Relaxed structures: CrMnS4

In CrMnS4, every Mn atom was replaced by Ti, V or Sn. Each began in the structure of CrMnS4, and the atoms and the lattice relaxed within its symmetry.

CrVS4 (Cmmm), held on the lattice of CrMnS4, spin-polarized, relaxed in PBE (VASP):
{"group": "Cmmm", "cell": {"a": 7.731, "b": 7.803, "c": 3.47}, "sites": [["Cr", "2c", 0, 0.5, 0.5], ["S", "4g", 0.1965, 0.5, 0], ["S", "4j", 0, 0.1988, 0.5], ["V", "2a", 0, 0, 0]]}
